Relaxed structures: B3N2As

A uniaxial stress strained B3N2As along [100]. Positive strain is tensile. Indices refer to the conventional cell of the ordered crystal (I-4m2). The atoms and the rest of the lattice relaxed, so that the only stress is the imposed one.

B3N2As (I-4m2), -1% uniaxial strain along [100], relaxed in PBEsol (VASP):
{"group": "Imm2", "cell": {"a": 2.804, "b": 2.834, "c": 12.171}, "sites": [["As", "2a", 0, 0, 0.2502], ["B", "2b", 0, 0.5, 0.0001], ["B", "2b", 0, 0.5, 0.361], ["B", "2b", 0, 0.5, 0.6387], ["N", "2a", 0, 0, 0.5697], ["N", "2a", 0, 0, 0.9303]]}

B3N2As (I-4m2), -2% uniaxial strain along [100], relaxed in PBEsol (VASP):
{"group": "Imm2", "cell": {"a": 2.776, "b": 2.835, "c": 12.201}, "sites": [["As", "2b", 0, 0.5, 0.2503], ["B", "2a", 0, 0, 0.0002], ["B", "2a", 0, 0, 0.361], ["B", "2a", 0, 0, 0.6385], ["N", "2b", 0, 0.5, 0.5698], ["N", "2b", 0, 0.5, 0.9302]]}

B3N2As (I-4m2), -3% uniaxial strain along [100], relaxed in PBEsol (VASP):
{"group": "Imm2", "cell": {"a": 2.748, "b": 2.837, "c": 12.232}, "sites": [["As", "2a", 0, 0, 0.2505], ["B", "2b", 0, 0.5, 0.0003], ["B", "2b", 0, 0.5, 0.3609], ["B", "2b", 0, 0.5, 0.6383], ["N", "2a", 0, 0, 0.5698], ["N", "2a", 0, 0, 0.9302]]}

B3N2As (I-4m2), -3% uniaxial strain along [100], other dimensions held, relaxed in PBEsol (VASP):
{"group": "Imm2", "cell": {"a": 2.748, "b": 2.833, "c": 12.141}, "sites": [["As", "2a", 0, 0, 0.2505], ["B", "2b", 0, 0.5, 0.0003], ["B", "2b", 0, 0.5, 0.361], ["B", "2b", 0, 0.5, 0.6381], ["N", "2a", 0, 0, 0.5698], ["N", "2a", 0, 0, 0.9303]]}
